Relaxed structures: NbIrNi4

One point defect at a time was put into NbIrNi4: Nb vacancy; Ir vacancy; Ni-on-Ir antisite. The perfect cell has 24 atoms. Its lattice was held, and the atoms relaxed.

NbIrNi4 (F-43m), relaxed in r2SCAN+rVV10:
{"group": "F-43m", "cell": {"a": 6.578}, "sites": [["Ir", "4c", 0.25, 0.25, 0.25], ["Nb", "4a", 0, 0, 0], ["Ni", "16e", 0.1244, 0.1244, 0.6244]]}

A neutral Nb vacancy in NbIrNi4 (F-43m), 24-atom cell, spin-polarized, relaxed in r2SCAN:
{"group": "P-43m", "cell": {"a": 6.598}, "sites": [["Ir", "4e", 0.2531, 0.2531, 0.2531], ["Nb", "3c", 0, 0.5, 0.5], ["Ni", "4e", 0.3751, 0.3751, 0.6249], ["Ni", "12i", 0.1233, 0.1233, 0.6252]]}

A neutral Nb vacancy in NbIrNi4 (F-43m), 24-atom cell, spin-polarized, relaxed in PBEsol:
{"group": "P-43m", "cell": {"a": 6.576}, "sites": [["Ir", "4e", 0.2533, 0.2533, 0.2533], ["Nb", "3c", 0, 0.5, 0.5], ["Ni", "4e", 0.3748, 0.3748, 0.6252], ["Ni", "12i", 0.1234, 0.1234, 0.6258]]}

A neutral Nb vacancy in NbIrNi4 (F-43m), 24-atom cell, spin-polarized, relaxed in r2SCAN+rVV10:
{"group": "P-43m", "cell": {"a": 6.578}, "sites": [["Ir", "4e", 0.2526, 0.2526, 0.2526], ["Nb", "3c", 0, 0.5, 0.5], ["Ni", "4e", 0.3751, 0.3751, 0.6249], ["Ni", "12i", 0.1232, 0.1232, 0.6255]]}

A neutral Ir vacancy in NbIrNi4 (F-43m), 24-atom cell, relaxed in r2SCAN:
{"group": "P-43m", "cell": {"a": 6.598}, "sites": [["Ir", "3d", 0, 0, 0.5], ["Nb", "4e", 0.2469, 0.2469, 0.2469], ["Ni", "4e", 0.1263, 0.1263, 0.8737], ["Ni", "12i", 0.1269, 0.3755, 0.6245]]}

A neutral Ir vacancy in NbIrNi4 (F-43m), 24-atom cell, relaxed in PBEsol:
{"group": "P-43m", "cell": {"a": 6.576}, "sites": [["Ir", "3d", 0, 0, 0.5], ["Nb", "4e", 0.247, 0.247, 0.247], ["Ni", "4e", 0.1261, 0.1261, 0.8739], ["Ni", "12i", 0.1262, 0.3752, 0.6248]]}

A neutral Ir vacancy in NbIrNi4 (F-43m), 24-atom cell, relaxed in r2SCAN+rVV10:
{"group": "P-43m", "cell": {"a": 6.578}, "sites": [["Ir", "3d", 0, 0, 0.5], ["Nb", "4e", 0.2474, 0.2474, 0.2474], ["Ni", "4e", 0.1263, 0.1263, 0.8737], ["Ni", "12i", 0.127, 0.3756, 0.6244]]}

A neutral Ni-on-Ir antisite in NbIrNi4 (F-43m), 24-atom cell, relaxed in r2SCAN:
{"group": "P-43m", "cell": {"a": 6.598}, "sites": [["Ir", "3d", 0, 0, 0.5], ["Nb", "4e", 0.2488, 0.2488, 0.2488], ["Ni", "1b", 0.5, 0.5, 0.5], ["Ni", "4e", 0.1262, 0.1262, 0.8738], ["Ni", "12i", 0.1274, 0.3755, 0.6245]]}

A neutral Ni-on-Ir antisite in NbIrNi4 (F-43m), 24-atom cell, relaxed in PBEsol:
{"group": "P-43m", "cell": {"a": 6.576}, "sites": [["Ir", "3d", 0, 0, 0.5], ["Nb", "4e", 0.2491, 0.2491, 0.2491], ["Ni", "1b", 0.5, 0.5, 0.5], ["Ni", "4e", 0.126, 0.126, 0.874], ["Ni", "12i", 0.127, 0.3753, 0.6247]]}

A neutral Ni-on-Ir antisite in NbIrNi4 (F-43m), 24-atom cell, relaxed in r2SCAN+rVV10:
{"group": "P-43m", "cell": {"a": 6.578}, "sites": [["Ir", "3d", 0, 0, 0.5], ["Nb", "4e", 0.249, 0.249, 0.249], ["Ni", "1b", 0.5, 0.5, 0.5], ["Ni", "4e", 0.1261, 0.1261, 0.8739], ["Ni", "12i", 0.1274, 0.3755, 0.6245]]}
